Computed properties of Cr2Fe (Fmmm)

The starting structure is a calculated one from the Alexandria database (agm003295179).

Method
Structure relaxed by PBEsol in the program Quantum ESPRESSO. Also run on that structure: MVS (VASP). Relaxed separately: the machine-learned potential PET-OMat-S and r2SCAN (VASP).

Computing times, on virtual CPUs of a shared Intel Xeon server
Method | k-points | One run
PBEsol (Quantum ESPRESSO) | 15×15×15 | 2.4 min on 16 CPUs
MVS (VASP) | 15×15×15 | not given
r2SCAN (VASP) | 15×15×15 | not given
RPA@PBEsol (VASP) | n/a | not given
PET-OMat-S | n/a | under 1 s on 1 CPU
PBEsol+DMFT (w2dynamics) | 16×16×16 | not given
One run is the wall time to compute the 3-atom cell from scratch, at fixed geometry with those k-points, plus any analysis of its bands, orbitals and charges, which differs between methods. The RPA's time for a cell covers about twenty starts of its program, on the primitive cell and several k-meshes, which count as one run. DMFT's k-points and times are for primitive cells, which can have fewer atoms, and one run covers its bands and all the iterations of its loop.

The Fermi velocity is from interpolated bands, which at times puts it 10 to 20% too low. MVS is the meta-GGA “made very simple”, a forerunner of SCAN. The density of states is a broadened average over interpolated bands, and can be 20% or more from the value at the Fermi level itself. Bulk Cr2Fe was computed with parallel spins. At its relaxed geometry under PBEsol, the lower of two antiparallel starts ends within 15 meV per magnetic atom, so the true order is left open.

Structure
The crystal is orthorhombic, Fmmm (No. 69), with a = 2.853 Å, b = 3.894 Å, c = 11.873 Å. Its sites are Cr 8i (0, 0, 0.3336); Fe 4a (0, 0, 0).

Properties
Property | PBEsol | PET-OMat-S | MVS | r2SCAN
Formation energy (eV/atom) | 0.050 | 0.061 | n/a | 0.270
Spin moment per atom (μB) | 0.60 | n/a | 0.74 | 0.71
Volume per atom (Å³) | 10.99 | 11.45 | n/a | 11.28
Bulk modulus (GPa) | n/a | 166 | n/a | n/a
Density of states at E_F (states/eV per atom) | 0.86 | n/a | 0.71 | 0.68
Mean Fermi velocity (10⁵ m/s) | 3.8 | n/a | 4.0 | 4.2

It has no band gap in PBEsol, and the states at the Fermi level are mainly Cr d and Fe d. Dynamical mean-field theory (PBEsol+DMFT in w2dynamics; U = 4.5 eV and J = 0.7 eV on Cr d; U = 6.6 eV and J = 0.82 eV on Fe d) describes the paramagnet at 600 K. Such results depend on U and J. The paramagnet is a metal whose quasiparticles are damped, so its mass enhancement is rough. It has a mass enhancement of 2.6 and unscreened d moments of up to 1.3 μB.

Stability
At 0 K, PET-OMat-S finds no imaginary vibration in a supercell of 48 atoms. In PBEsol it is unstable against its elements. The RPA's numerical error is about 5 meV per atom in a crystal with a clear gap and 15 in one without (40 in a magnetic metal), or at times three times that, so it doesn't resolve smaller differences. Its formation energies count from magnetic elements whose own energies can be 0.1 to 0.2 eV per atom off. In RPA@PBEsol (VASP), at the PBEsol geometry and so with some strain energy, this crystal's formation energy from the elements is 0.074 eV/atom, and another structure, of space group P-3m1, lies 71 meV/atom higher.